Relaxed structures: LiBr

In LiBr, one Br atom in 16 was replaced by S, Se or Te. All runs used one cell of 32 atoms, in which the atoms and the lattice relaxed.

S substituting for Br in LiBr (P42/mnm), 1 in 16, spin-polarized, relaxed in r2SCAN (VASP):
{"group": "Imm2", "cell": {"a": 9.798, "b": 16.877, "c": 9.897}, "sites": [["Br", "2a", 0, 0, 0.1879], ["Br", "2a", 0, 0, 0.8005], ["Br", "2b", 0, 0.5, 0.2053], ["Br", "4d", 0, 0.2471, 0.805], ["Br", "4d", 0, 0.252, 0.1944], ["Br", "8e", 0.1949, 0.3746, 0.5061], ["Br", "8e", 0.1969, 0.1227, 0.493], ["Li", "4c", 0.1578, 0.5, 0.0069], ["Li", "4c", 0.1697, 0, 0.9942], ["Li", "4d", 0, 0.1243, 0.663], ["Li", "4d", 0, 0.1244, 0.3244], ["Li", "4d", 0, 0.3737, 0.3388], ["Li", "4d", 0, 0.3766, 0.6777], ["Li", "8e", 0.1694, 0.2505, 0.9998], ["S", "2b", 0, 0.5, 0.802]]}

S substituting for Br in LiBr (P42/mnm), 1 in 16, spin-polarized, relaxed in PBEsol (VASP):
{"group": "Imm2", "cell": {"a": 9.707, "b": 16.91, "c": 9.822}, "sites": [["Br", "2a", 0, 0, 0.1878], ["Br", "2a", 0, 0, 0.7998], ["Br", "2b", 0, 0.5, 0.2092], ["Br", "4d", 0, 0.2467, 0.803], ["Br", "4d", 0, 0.2525, 0.194], ["Br", "8e", 0.1954, 0.3744, 0.5081], ["Br", "8e", 0.1978, 0.1223, 0.4909], ["Li", "4c", 0.157, 0.5, 0.0089], ["Li", "4c", 0.1711, 0, 0.9948], ["Li", "4d", 0, 0.1238, 0.6615], ["Li", "4d", 0, 0.1245, 0.3218], ["Li", "4d", 0, 0.3732, 0.3399], ["Li", "4d", 0, 0.3779, 0.6813], ["Li", "8e", 0.1696, 0.2508, 0.9981], ["S", "2b", 0, 0.5, 0.8049]]}

Se substituting for Br in LiBr (P42/mnm), 1 in 16, spin-polarized, relaxed in r2SCAN (VASP):
{"group": "Imm2", "cell": {"a": 9.8, "b": 16.931, "c": 9.958}, "sites": [["Br", "2a", 0, 0, 0.1884], ["Br", "2a", 0, 0, 0.8018], ["Br", "2b", 0, 0.5, 0.2111], ["Br", "4d", 0, 0.2471, 0.8038], ["Br", "4d", 0, 0.2508, 0.1928], ["Br", "8e", 0.1957, 0.1228, 0.4953], ["Br", "8e", 0.1961, 0.3735, 0.5023], ["Li", "4c", 0.1626, 0.5, 0.0183], ["Li", "4c", 0.1698, 0, 0.995], ["Li", "4d", 0, 0.124, 0.6646], ["Li", "4d", 0, 0.1241, 0.3253], ["Li", "4d", 0, 0.3717, 0.3371], ["Li", "4d", 0, 0.3735, 0.6706], ["Li", "8e", 0.1682, 0.2515, 0.9975], ["Se", "2b", 0, 0.5, 0.8033]]}

Se substituting for Br in LiBr (P42/mnm), 1 in 16, spin-polarized, relaxed in PBEsol (VASP):
{"group": "Imm2", "cell": {"a": 9.71, "b": 16.961, "c": 9.882}, "sites": [["Br", "2a", 0, 0, 0.1878], ["Br", "2a", 0, 0, 0.8017], ["Br", "2b", 0, 0.5, 0.213], ["Br", "4d", 0, 0.2457, 0.8035], ["Br", "4d", 0, 0.2516, 0.1933], ["Br", "8e", 0.1963, 0.3733, 0.5044], ["Br", "8e", 0.1968, 0.1223, 0.4927], ["Li", "4c", 0.1604, 0.5, 0.017], ["Li", "4c", 0.1721, 0, 0.9959], ["Li", "4d", 0, 0.1232, 0.6632], ["Li", "4d", 0, 0.1242, 0.3227], ["Li", "4d", 0, 0.372, 0.3384], ["Li", "4d", 0, 0.3725, 0.6739], ["Li", "8e", 0.1691, 0.2516, 0.9978], ["Se", "2b", 0, 0.5, 0.8019]]}

Te substituting for Br in LiBr (P42/mnm), 1 in 16, spin-polarized, relaxed in r2SCAN (VASP):
{"group": "Imm2", "cell": {"a": 9.796, "b": 17.04, "c": 10.069}, "sites": [["Br", "2a", 0, 0, 0.1906], ["Br", "2a", 0, 0, 0.8063], ["Br", "2b", 0, 0.5, 0.2158], ["Br", "4d", 0, 0.2458, 0.804], ["Br", "4d", 0, 0.2494, 0.1919], ["Br", "8e", 0.1942, 0.1229, 0.4994], ["Br", "8e", 0.1982, 0.3717, 0.4954], ["Li", "4c", 0.1668, 0.5, 0.0287], ["Li", "4c", 0.1707, 0, 0.9989], ["Li", "4d", 0, 0.1228, 0.669], ["Li", "4d", 0, 0.1238, 0.3275], ["Li", "4d", 0, 0.3641, 0.6572], ["Li", "4d", 0, 0.3703, 0.3345], ["Li", "8e", 0.1671, 0.2528, 0.9969], ["Te", "2b", 0, 0.5, 0.7969]]}

Te substituting for Br in LiBr (P42/mnm), 1 in 16, spin-polarized, relaxed in PBEsol (VASP):
{"group": "Imm2", "cell": {"a": 9.718, "b": 17.044, "c": 9.988}, "sites": [["Br", "2a", 0, 0, 0.189], ["Br", "2a", 0, 0, 0.8058], ["Br", "2b", 0, 0.5, 0.2182], ["Br", "4d", 0, 0.2448, 0.8042], ["Br", "4d", 0, 0.2495, 0.1919], ["Br", "8e", 0.1949, 0.1225, 0.4973], ["Br", "8e", 0.1978, 0.3716, 0.497], ["Li", "4c", 0.1661, 0.5, 0.0295], ["Li", "4c", 0.1738, 0, 0.9984], ["Li", "4d", 0, 0.1224, 0.6676], ["Li", "4d", 0, 0.1234, 0.3256], ["Li", "4d", 0, 0.364, 0.6606], ["Li", "4d", 0, 0.3701, 0.3344], ["Li", "8e", 0.168, 0.2528, 0.9971], ["Te", "2b", 0, 0.5, 0.7975]]}
